Relaxed structures: ScAg2BiS4

In ScAg2BiS4, every Bi atom was replaced by As, In or Sb. Each began in the structure of ScAg2BiS4, and the atoms and the lattice relaxed within its symmetry.

ScAg2BiS4 (P2/m), unstable to distortion according to a learned potential, relaxed in PBEsol (VASP):
{"group": "P2/m", "cell": {"a": 6.513, "b": 3.862, "c": 6.796, "beta": 110.87}, "sites": [["Ag", "1a", 0, 0, 0], ["Ag", "1f", 0, 0.5, 0.5], ["Bi", "1e", 0.5, 0.5, 0], ["S", "2m", 0.2479, 0, 0.7267], ["S", "2n", 0.2599, 0.5, 0.265], ["Sc", "1g", 0.5, 0, 0.5]]}

ScAg2BiS4 (P2/m), unstable to distortion according to a learned potential, relaxed in HSE06 (VASP):
{"group": "P2/m", "cell": {"a": 6.81, "b": 3.882, "c": 6.833, "beta": 111.32}, "sites": [["Ag", "1a", 0, 0, 0], ["Ag", "1f", 0, 0.5, 0.5], ["Bi", "1e", 0.5, 0.5, 0], ["S", "2m", 0.2607, 0, 0.7257], ["S", "2n", 0.2701, 0.5, 0.2636], ["Sc", "1g", 0.5, 0, 0.5]]}

ScAg2AsS4 (P2/m), unstable to distortion according to a learned potential, relaxed in PBEsol (VASP):
{"group": "P2/m", "cell": {"a": 6.451, "b": 3.719, "c": 6.497, "beta": 109.66}, "sites": [["Ag", "1a", 0, 0, 0], ["Ag", "1f", 0, 0.5, 0.5], ["As", "1e", 0.5, 0.5, 0], ["S", "2m", 0.265, 0, 0.755], ["S", "2n", 0.2703, 0.5, 0.253], ["Sc", "1g", 0.5, 0, 0.5]]}

ScAg2AsS4 (P2/m), unstable to distortion according to a learned potential, relaxed in HSE06 (VASP):
{"group": "P2/m", "cell": {"a": 6.509, "b": 3.733, "c": 6.71, "beta": 109.46}, "sites": [["Ag", "1a", 0, 0, 0], ["Ag", "1e", 0.5, 0.5, 0], ["As", "1f", 0, 0.5, 0.5], ["S", "2m", 0.242, 0, 0.7236], ["S", "2n", 0.2533, 0.5, 0.2793], ["Sc", "1g", 0.5, 0, 0.5]]}

ScAg2InS4 (P2/m), relaxed in PBEsol (VASP):
{"group": "P2/m", "cell": {"a": 6.631, "b": 3.756, "c": 7.544, "beta": 102.33}, "sites": [["Ag", "1a", 0, 0, 0], ["Ag", "1e", 0.5, 0.5, 0], ["In", "1f", 0, 0.5, 0.5], ["S", "2m", 0.1251, 0, 0.3115], ["S", "2n", 0.3852, 0.5, 0.6875], ["Sc", "1g", 0.5, 0, 0.5]]}

ScAg2InS4 (P2/m), relaxed in HSE06 (VASP):
{"group": "P2/m", "cell": {"a": 6.693, "b": 3.817, "c": 7.68, "beta": 104.1}, "sites": [["Ag", "1a", 0, 0, 0], ["Ag", "1e", 0.5, 0.5, 0], ["In", "1f", 0, 0.5, 0.5], ["S", "2m", 0.1169, 0, 0.3154], ["S", "2n", 0.39, 0.5, 0.6843], ["Sc", "1g", 0.5, 0, 0.5]]}

ScAg2SbS4 (P2/m), unstable to distortion according to a learned potential, relaxed in PBEsol (VASP):
{"group": "P2/m", "cell": {"a": 6.449, "b": 3.825, "c": 6.721, "beta": 110.43}, "sites": [["Ag", "1a", 0, 0, 0], ["Ag", "1f", 0, 0.5, 0.5], ["S", "2m", 0.2527, 0, 0.7368], ["S", "2n", 0.2635, 0.5, 0.2616], ["Sb", "1e", 0.5, 0.5, 0], ["Sc", "1g", 0.5, 0, 0.5]]}

ScAg2SbS4 (P2/m), unstable to distortion according to a learned potential, relaxed in HSE06 (VASP):
{"group": "P2/m", "cell": {"a": 6.726, "b": 3.843, "c": 6.743, "beta": 110.46}, "sites": [["Ag", "1a", 0, 0, 0], ["Ag", "1f", 0, 0.5, 0.5], ["S", "2m", 0.2648, 0, 0.7379], ["S", "2n", 0.2733, 0.5, 0.2618], ["Sb", "1e", 0.5, 0.5, 0], ["Sc", "1g", 0.5, 0, 0.5]]}

ScAg2InS4 (P2/m), held on the lattice of ScAg2BiS4, relaxed in r2SCAN (VASP):
{"group": "P2/m", "cell": {"a": 6.715, "b": 3.89, "c": 6.849, "beta": 110.77}, "sites": [["Ag", "1a", 0, 0, 0], ["Ag", "1f", 0, 0.5, 0.5], ["In", "1e", 0.5, 0.5, 0], ["S", "2m", 0.2734, 0, 0.7549], ["S", "2n", 0.2706, 0.5, 0.2632], ["Sc", "1g", 0.5, 0, 0.5]]}

ScAg2InS4 (P2/m), held on the lattice of ScAg2BiS4, relaxed in PBEsol (VASP):
{"group": "P2/m", "cell": {"a": 6.514, "b": 3.862, "c": 6.796, "beta": 110.88}, "sites": [["Ag", "1a", 0, 0, 0], ["Ag", "1f", 0, 0.5, 0.5], ["In", "1e", 0.5, 0.5, 0], ["S", "2m", 0.2671, 0, 0.7537], ["S", "2n", 0.2608, 0.5, 0.2664], ["Sc", "1g", 0.5, 0, 0.5]]}

ScAg2InS4 (P2/m), held on the lattice of ScAg2BiS4, relaxed in HSE06 (VASP):
{"group": "P2/m", "cell": {"a": 6.803, "b": 3.882, "c": 6.832, "beta": 111.21}, "sites": [["Ag", "1a", 0, 0, 0], ["Ag", "1f", 0, 0.5, 0.5], ["In", "1e", 0.5, 0.5, 0], ["S", "2m", 0.2782, 0, 0.7537], ["S", "2n", 0.2754, 0.5, 0.2606], ["Sc", "1g", 0.5, 0, 0.5]]}
